Relaxed structures: BaCd2P2

One point defect at a time was put into BaCd2P2: Cd-on-P antisite; Cd vacancy; Ba vacancy. The perfect cell has 30 atoms. Its lattice was held, and the atoms relaxed.

A neutral Cd-on-P antisite in BaCd2P2 (P-3m1), 30-atom cell, spin-polarized, relaxed in r2SCAN (VASP):
{"group": "P31m", "cell": {"a": 7.666, "c": 15.202}, "sites": [["Ba", "3c", 0, 0.3336, 0.001], ["Ba", "3c", 0, 0.3465, 0.4958], ["Cd", "1a", 0, 0, 0.3155], ["Cd", "1a", 0, 0, 0.6325], ["Cd", "1a", 0, 0, 0.8211], ["Cd", "2b", "1/3", "2/3", 0.3128], ["Cd", "2b", "1/3", "2/3", 0.8174], ["Cd", "3c", 0, 0.6536, 0.686], ["Cd", "3c", 0, 0.6676, 0.1834], ["P", "1a", 0, 0, 0.1328], ["P", "2b", "1/3", "2/3", 0.1331], ["P", "2b", "1/3", "2/3", 0.637], ["P", "3c", 0, 0.6668, 0.8686], ["P", "3c", 0, 0.6681, 0.3644]]}

A neutral Cd-on-P antisite in BaCd2P2 (P-3m1), 30-atom cell, spin-polarized, relaxed in PBE (VASP):
{"group": "P31m", "cell": {"a": 7.709, "c": 15.203}, "sites": [["Ba", "3c", 0, 0.334, 0.001], ["Ba", "3c", 0, 0.3475, 0.4954], ["Cd", "1a", 0, 0, 0.3156], ["Cd", "1a", 0, 0, 0.6317], ["Cd", "1a", 0, 0, 0.8229], ["Cd", "2b", "1/3", "2/3", 0.3129], ["Cd", "2b", "1/3", "2/3", 0.8176], ["Cd", "3c", 0, 0.6522, 0.6855], ["Cd", "3c", 0, 0.6678, 0.1832], ["P", "1a", 0, 0, 0.1316], ["P", "2b", "1/3", "2/3", 0.1321], ["P", "2b", "1/3", "2/3", 0.636], ["P", "3c", 0, 0.6669, 0.8696], ["P", "3c", 0, 0.6683, 0.3656]]}

A neutral Cd vacancy in BaCd2P2 (P-3m1), 30-atom cell, relaxed in r2SCAN (VASP):
{"group": "P31m", "cell": {"a": 7.666, "c": 15.202}, "sites": [["Ba", "3c", 0, 0.3263, 0.9947], ["Ba", "3c", 0, 0.3363, 0.503], ["Cd", "1a", 0, 0, 0.3158], ["Cd", "2b", "1/3", "2/3", 0.3144], ["Cd", "2b", "1/3", "2/3", 0.8157], ["Cd", "3c", 0, 0.6653, 0.1832], ["Cd", "3c", 0, 0.6865, 0.6926], ["P", "1a", 0, 0, 0.1344], ["P", "1a", 0, 0, 0.6257], ["P", "2b", "1/3", "2/3", 0.1322], ["P", "2b", "1/3", "2/3", 0.6367], ["P", "3c", 0, 0.6574, 0.8649], ["P", "3c", 0, 0.6666, 0.3651]]}

A neutral Cd vacancy in BaCd2P2 (P-3m1), 30-atom cell, relaxed in PBE (VASP):
{"group": "P31m", "cell": {"a": 7.709, "c": 15.203}, "sites": [["Ba", "3c", 0, 0.3265, 0.9943], ["Ba", "3c", 0, 0.3363, 0.5034], ["Cd", "1a", 0, 0, 0.316], ["Cd", "2b", "1/3", "2/3", 0.3147], ["Cd", "2b", "1/3", "2/3", 0.8164], ["Cd", "3c", 0, 0.6654, 0.1828], ["Cd", "3c", 0, 0.6866, 0.6924], ["P", "1a", 0, 0, 0.1331], ["P", "1a", 0, 0, 0.6245], ["P", "2b", "1/3", "2/3", 0.1312], ["P", "2b", "1/3", "2/3", 0.6359], ["P", "3c", 0, 0.6579, 0.8659], ["P", "3c", 0, 0.6666, 0.366]]}

A neutral Ba vacancy in BaCd2P2 (P-3m1), 30-atom cell, relaxed in r2SCAN (VASP):
{"group": "P-31m", "cell": {"a": 7.666, "c": 15.202}, "sites": [["Ba", "1b", 0, 0, 0.5], ["Ba", "2c", "1/3", "2/3", 0], ["Ba", "2d", "1/3", "2/3", 0.5], ["Cd", "6k", 0, 0.3252, 0.1803], ["Cd", "6k", 0, 0.3369, 0.686], ["P", "6k", 0, 0.3315, 0.3671], ["P", "6k", 0, 0.3382, 0.8626]]}
